Relaxed structures: NaLiTa2O6

One point defect at a time was put into NaLiTa2O6: Li vacancy; Li-on-Na antisite. The perfect cell has 40 atoms. Its lattice was held, and the atoms relaxed.

A neutral Li vacancy in NaLiTa2O6 (R3), 40-atom cell, spin-polarized, relaxed in PBE (VASP):
{"group": "R3", "cell": {"a": 10.796, "c": 13.894}, "sites": [["Li", "9b", 0.1659, 0.3361, 0.049], ["Na", "3a", 0, 0, 0.2458], ["Na", "9b", 0.1662, 0.3334, 0.5763], ["O", "9b", 0.0004, 0.7016, 0.7628], ["O", "9b", 0.0351, 0.1662, 0.4287], ["O", "9b", 0.0495, 0.8777, 0.9328], ["O", "9b", 0.0501, 0.3785, 0.9342], ["O", "9b", 0.1227, 0.4511, 0.4329], ["O", "9b", 0.1235, 0.6723, 0.9337], ["O", "9b", 0.1633, 0.0319, 0.0975], ["O", "9b", 0.1671, 0.1189, 0.5944], ["Ta", "3a", 0, 0, 0.0053], ["Ta", "3a", 0, 0, 0.5038], ["Ta", "9b", 0.1668, 0.3348, 0.8363], ["Ta", "9b", 0.1674, 0.8317, 0.34]]}

A neutral Li-on-Na antisite in NaLiTa2O6 (R3), 40-atom cell, relaxed in PBE (VASP):
{"group": "R3", "cell": {"a": 10.796, "c": 13.894}, "sites": [["Li", "3a", 0, 0, 0.2179], ["Li", "3a", 0, 0, 0.7146], ["Li", "9b", 0.0001, 0.499, 0.7162], ["Na", "9b", 0.0023, 0.5001, 0.2411], ["O", "9b", 0.031, 0.6676, 0.4303], ["O", "9b", 0.034, 0.1692, 0.4344], ["O", "9b", 0.0457, 0.8732, 0.9333], ["O", "9b", 0.0486, 0.3742, 0.9355], ["O", "9b", 0.1305, 0.4637, 0.4315], ["O", "9b", 0.1331, 0.6688, 0.9319], ["O", "9b", 0.1615, 0.0294, 0.0989], ["O", "9b", 0.1637, 0.1185, 0.6022], ["Ta", "3a", 0, 0, 0.0028], ["Ta", "3a", 0, 0, 0.5037], ["Ta", "9b", 0.0044, 0.5014, 0.0052], ["Ta", "9b", 0.1675, 0.8317, 0.835]]}
